Relaxed structures: RbKNaP

In RbKNaP, every Na atom was replaced by Li, Ag or Hg. Each began in the structure of RbKNaP, and the atoms and the lattice relaxed within its symmetry.

RbKNaP (P63mc), relaxed in rVV10 (VASP):
{"group": "P6_3mc", "cell": {"a": 5.254, "c": 10.802}, "sites": [["K", "2b", "1/3", "2/3", 0.3259], ["Na", "2a", 0, 0, 0.1696], ["P", "2b", "1/3", "2/3", 0.6683], ["Rb", "2b", "1/3", "2/3", 0.9998]]}

RbKNaP (P63mc), relaxed in SOGGA11 (VASP) (doubtful: it relaxed to a cell whose proportions differ from the given one's by over 8%):
{"group": "P6_3mc", "cell": {"a": 5.418, "c": 12.516}, "sites": [["K", "2b", "1/3", "2/3", 0.3097], ["Na", "2a", 0, 0, 0.172], ["P", "2b", "1/3", "2/3", 0.6761], ["Rb", "2b", "1/3", "2/3", 0.0058]]}

RbKNaP (P63mc), relaxed in HISS (our DFT code):
{"group": "P6_3mc", "cell": {"a": 5.242, "c": 10.801}, "sites": [["K", "2b", "1/3", "2/3", 0.3239], ["Na", "2a", 0, 0, 0.1693], ["P", "2b", "1/3", "2/3", 0.6689], ["Rb", "2b", "1/3", "2/3", 0.0016]]}

RbKLiP (P63mc), relaxed in rVV10 (VASP) (doubtful: it relaxed to a cell whose proportions differ from the given one's by over 8%):
{"group": "P6_3mc", "cell": {"a": 4.823, "c": 12.025}, "sites": [["K", "2b", "1/3", "2/3", 0.3116], ["Li", "2a", 0, 0, 0.1718], ["P", "2b", "1/3", "2/3", 0.673], ["Rb", "2b", "1/3", "2/3", 0.0073]]}

RbKLiP (P63mc), relaxed in HISS (our DFT code) (doubtful: it relaxed to a cell whose proportions differ from the given one's by over 8%):
{"group": "P6_3mc", "cell": {"a": 4.812, "c": 12.143}, "sites": [["K", "2b", "1/3", "2/3", 0.3076], ["Li", "2a", 0, 0, 0.1717], ["P", "2b", "1/3", "2/3", 0.6728], ["Rb", "2b", "1/3", "2/3", 0.0115]]}

RbKHgP (P63mc), unstable to distortion according to a learned potential, relaxed in rVV10 (VASP):
{"group": "P6_3mc", "cell": {"a": 5.326, "c": 10.503}, "sites": [["Hg", "2a", 0, 0, 0.1858], ["K", "2b", "1/3", "2/3", 0.3264], ["P", "2b", "1/3", "2/3", 0.6579], ["Rb", "2b", "1/3", "2/3", 0.9936]]}

RbKHgP (P63mc), unstable to distortion according to a learned potential, relaxed in r2SCAN (GPAW):
{"group": "P6_3mc", "cell": {"a": 5.229, "c": 10.622}, "sites": [["Hg", "2a", 0, 0, 0.1866], ["K", "2b", "1/3", "2/3", 0.3246], ["P", "2b", "1/3", "2/3", 0.6586], ["Rb", "2b", "1/3", "2/3", 0.9939]]}

RbKHgP (P63mc), unstable to distortion according to a learned potential, relaxed in HSE06 (our DFT code):
{"group": "P6_3mc", "cell": {"a": 5.281, "c": 10.776}, "sites": [["Hg", "2a", 0, 0, 0.1779], ["K", "2b", "1/3", "2/3", 0.3237], ["P", "2b", "1/3", "2/3", 0.6645], ["Rb", "2b", "1/3", "2/3", 0.9977]]}

RbKHgP (P63mc), unstable to distortion according to a learned potential, relaxed in HISS (our DFT code):
{"group": "P6_3mc", "cell": {"a": 5.217, "c": 10.778}, "sites": [["Hg", "2a", 0, 0, 0.181], ["K", "2b", "1/3", "2/3", 0.3248], ["P", "2b", "1/3", "2/3", 0.6622], ["Rb", "2b", "1/3", "2/3", 0.9956]]}

RbKHgP (P63mc), held on the lattice of RbKNaP, relaxed in PBEsol (our DFT code):
{"group": "P6_3mc", "cell": {"a": 5.221, "c": 10.652}, "sites": [["Hg", "2a", 0, 0, 0.1803], ["K", "2b", "1/3", "2/3", 0.3236], ["P", "2b", "1/3", "2/3", 0.6623], ["Rb", "2b", "1/3", "2/3", 0.9975]]}

RbKHgP (P63mc), held on the lattice of RbKNaP, relaxed in rVV10 (VASP):
{"group": "P6_3mc", "cell": {"a": 5.253, "c": 10.794}, "sites": [["Hg", "2a", 0, 0, 0.1868], ["K", "2b", "1/3", "2/3", 0.325], ["P", "2b", "1/3", "2/3", 0.6579], ["Rb", "2b", "1/3", "2/3", 0.994]]}

RbKHgP (P63mc), held on the lattice of RbKNaP, relaxed in r2SCAN (GPAW):
{"group": "P6_3mc", "cell": {"a": 5.249, "c": 10.756}, "sites": [["Hg", "2a", 0, 0, 0.1858], ["K", "2b", "1/3", "2/3", 0.3231], ["P", "2b", "1/3", "2/3", 0.6597], ["Rb", "2b", "1/3", "2/3", 0.9952]]}

RbKHgP (P63mc), held on the lattice of RbKNaP, relaxed in HSE06 (our DFT code):
{"group": "P6_3mc", "cell": {"a": 5.249, "c": 10.875}, "sites": [["Hg", "2a", 0, 0, 0.1787], ["K", "2b", "1/3", "2/3", 0.3229], ["P", "2b", "1/3", "2/3", 0.6644], ["Rb", "2b", "1/3", "2/3", 0.9978]]}

RbKHgP (P63mc), held on the lattice of RbKNaP, relaxed in HISS (our DFT code):
{"group": "P6_3mc", "cell": {"a": 5.242, "c": 10.799}, "sites": [["Hg", "2a", 0, 0, 0.1801], ["K", "2b", "1/3", "2/3", 0.3242], ["P", "2b", "1/3", "2/3", 0.663], ["Rb", "2b", "1/3", "2/3", 0.9964]]}
